Tetragonal Ni9ZnAs2 from first principles

This crystal was derived from Ni9ZnSb2 (P4/mmm) by replacing Sb by As.

Method
The DFT code relaxed the cell in r2SCAN, with the DFT code's soft PAW datasets, plane waves to 500 eV, Gaussian smearing of 0.1 eV. A copy was also relaxed with the hybrid HSE06.

Computing times, on virtual CPUs of a shared AMD EPYC server
Method | k-points | One run
r2SCAN | 8×8×3 | 49 s on 1 CPU
r2SCAN (second run) | 8×8×3 | 33 s on 1 CPU
HSE06 | 8×8×3 | 65 s on 6 CPUs
PBEsol+DMFT (w2dynamics) | 10×10×4 | not given
One run is the wall time to compute the 12-atom cell from scratch, at fixed geometry with those k-points, plus any analysis of its bands, orbitals and charges, which differs between methods. DMFT's k-points and times are for primitive cells, which can have fewer atoms, and one run covers its bands and all the iterations of its loop.

A machine-learned potential finds that this structure, once disturbed, distorts and gains at least 14 meV per atom. The properties listed below are for a state with no moment on Ni. HSE06 tends to make a metal's bands too wide and its moments too large, so a GGA is often nearer to measurement. The density of states is a broadened average over interpolated bands, and can be 20% or more from the value at the Fermi level itself.

Structure
The crystal is tetragonal (P4/mmm). Its primitive cell in JSON:
{"lattice_angstrom": [[3.541, 0.0, 0.0], [0.0, 3.541, 0.0], [0.0, 0.0, 10.6105]], "species": ["Ni", "Ni", "Ni", "Ni", "Ni", "Ni", "Ni", "Ni", "Ni", "Zn", "As", "As"], "fractional": [[0.0, 0.0, 0.0], [0.0, 0.5, 0.5], [0.5, 0.0, 0.5], [0.0, 0.0, 0.337], [0.0, 0.0, 0.663], [0.0, 0.5, 0.1679], [0.0, 0.5, 0.8321], [0.5, 0.0, 0.1679], [0.5, 0.0, 0.8321], [0.5, 0.5, 0.0], [0.5, 0.5, 0.326], [0.5, 0.5, 0.674]]}

Properties
Property | r2SCAN | HSE06
Formation energy (eV/atom) | −0.141 | −0.123
Volume per atom (Å³) | 11.09 | 11.06
Bulk modulus (GPa) | 203 | n/a
Density of states within 0.4 eV of E_F (states/eV per atom) | 0.80 | 0.50

It has no band gap in r2SCAN, and the states at the Fermi level are mainly Ni d. It has none in HSE06 either. Dynamical mean-field theory (PBEsol+DMFT in w2dynamics; U = 8.5 eV and J = 0.93 eV on Ni d; a static U of 2 eV on As p) describes the paramagnet at 600 K. Such results depend on U and J, and some true Mott insulators stay metals. The paramagnet is a Fermi liquid. It has a mass enhancement of 1.7 and no large unscreened d moment.

Stability
At 0 K, PBEsol in a DFT program finds no imaginary vibration at the zone centre, though the machine-learned potential SevenNet-0 finds it unstable, with imaginary vibration in a supercell of 48 atoms (down to 72i cm⁻¹).